Relaxed structures: RuOS

Biaxial strain was applied to RuOS in the (001) plane. Positive strain is tensile. Indices refer to the conventional cell of the ordered crystal (Pmn21). The atoms and the rest of the lattice relaxed, so that the only stress is the imposed one.

RuOS (Pmn21), -1.6% biaxial strain in the (001) plane, relaxed in PBEsol (VASP):
{"group": "Pmn2_1", "cell": {"a": 3.266, "b": 5.111, "c": 4.216}, "sites": [["O", "2a", 0, 0.352, 0.8418], ["Ru", "2a", 0, 0.7462, 0.9874], ["S", "2a", 0, 0.1503, 0.1707]]}

RuOS (Pmn21), -0.8% biaxial strain in the (001) plane, relaxed in PBEsol (VASP):
{"group": "Pmn2_1", "cell": {"a": 3.292, "b": 5.152, "c": 4.185}, "sites": [["O", "2a", 0, 0.3525, 0.841], ["Ru", "2a", 0, 0.747, 0.988], ["S", "2a", 0, 0.1501, 0.171]]}

RuOS (Pmn21), +0.8% biaxial strain in the (001) plane, relaxed in PBEsol (VASP):
{"group": "Pmn2_1", "cell": {"a": 3.345, "b": 5.235, "c": 4.125}, "sites": [["O", "2a", 0, 0.3529, 0.8395], ["Ru", "2a", 0, 0.7486, 0.9891], ["S", "2a", 0, 0.1498, 0.1714]]}

RuOS (Pmn21), +1.6% biaxial strain in the (001) plane, relaxed in PBEsol (VASP):
{"group": "Pmn2_1", "cell": {"a": 3.372, "b": 5.277, "c": 4.097}, "sites": [["O", "2a", 0, 0.3528, 0.8387], ["Ru", "2a", 0, 0.7495, 0.9897], ["S", "2a", 0, 0.1496, 0.1716]]}

RuOS (Pmn21), +1.6% biaxial strain in the (001) plane, other dimensions held, relaxed in PBEsol (VASP):
{"group": "Pmn2_1", "cell": {"a": 3.372, "b": 5.277, "c": 4.155}, "sites": [["O", "2a", 0, 0.3527, 0.8405], ["Ru", "2a", 0, 0.7499, 0.9883], ["S", "2a", 0, 0.1501, 0.1712]]}
